Relaxed structures: GaAl3O6

One point defect at a time was put into GaAl3O6: Ga interstitial; H interstitial. The perfect cell has 30 atoms. Its lattice was held, and the atoms relaxed.

GaAl3O6 (Pm), relaxed in PBEsol (VASP):
{"group": "Pm", "cell": {"a": 5.294, "b": 3.056, "c": 6.102, "beta": 106.81}, "sites": [["Al", "1a", 0.8077, 0, 0.4211], ["Al", "1b", 0.3077, 0.5, 0.4238], ["Al", "1b", 0.8087, 0.5, 0.921], ["Ga", "1a", 0.3052, 0, 0.9228], ["O", "1a", 0.1886, 0, 0.5733], ["O", "1a", 0.4206, 0, 0.2623], ["O", "1a", 0.9619, 0, 0.9146], ["O", "1b", 0.4791, 0.5, 0.9111], ["O", "1b", 0.6964, 0.5, 0.5793], ["O", "1b", 0.9181, 0.5, 0.2526]]}

A neutral Ga interstitial in GaAl3O6 (Pm), 30-atom cell, spin-polarized, relaxed in PBEsol (VASP):
31
Lattice="5.2943 -3.0562 -0.0002 -3.5294 0 -5.8414 5.2943 6.1124 -0.0002" pbc="T T T"
Al 5.271 3.206 -4.858
O -1.674 -0.215 -4.304
O 3.576 -0.037 -4.305
O 1.026 1.529 -4.317
O 6.226 1.482 -4.322
O 0.918 -1.519 -4.208
O 3.689 3.039 -3.924
Al 2.675 -1.587 -3.505
Al 0.042 -0.145 -3.356
Al 5.365 -0.028 -3.425
Al 2.627 1.367 -3.275
Al 2.693 4.588 -3.294
O 4.556 -1.598 -2.641
O 7.42 3.085 -2.531
O 1.743 -0.113 -2.43
Ga 4.92 2.853 -2.361
O 1.77 3.084 -2.411
O 4.236 1.063 -2.282
O 4.417 4.77 -2.247
Al 4.612 -1.44 -0.926
Ga 6.765 3.216 -0.814
O 3.925 2.949 -0.627
O 2.99 -1.655 -0.358
Ga 1.642 -0.345 -0.39
O 5.38 -0.014 -0.381
Ga 7.264 0.052 -0.415
O 2.42 1.255 -0.359
Al 4.524 4.539 -0.422
Al 4.187 1.27 -0.252
O 5.091 -2.954 -0.24
O 7.966 1.921 -0.19

A neutral H interstitial in GaAl3O6 (Pm), 30-atom cell, relaxed in PBEsol (VASP):
31
Lattice="5.2943 -3.0562 -0.0002 -3.5294 0 -5.8414 5.2943 6.1124 -0.0002" pbc="T T T"
Al 0.816 1.41 -5.768
O 0.908 -1.501 -4.37
O 6.218 1.473 -4.399
O 3.467 3.052 -4.321
O -1.742 0.012 -4.223
O 3.543 0.003 -4.22
O 0.862 1.504 -4.08
Al 5.341 3.114 -3.588
Al 2.632 4.563 -3.365
Al 2.647 -1.53 -3.307
Al 5.308 -0.003 -3.28
Al 2.637 1.533 -3.253
Al -0.028 -0.049 -3.198
O 4.479 1.604 -2.607
O 6.99 3.037 -2.52
O 4.449 4.512 -2.452
O 4.402 -1.519 -2.379
O 1.757 -0.045 -2.432
O 1.754 3.077 -2.444
H 4.741 2.124 -1.77
O 2.755 1.5 -0.564
O 2.681 -1.569 -0.46
Al 4.416 -1.529 -0.46
O -0.085 -0.036 -0.505
O 5.209 0.051 -0.509
O 7.984 1.528 -0.504
O 5.102 2.857 -0.541
Ga 6.98 3.031 -0.487
Al 4.418 4.514 -0.472
Ga 1.739 -0.025 -0.364
Ga 7.05 -0.019 -0.371
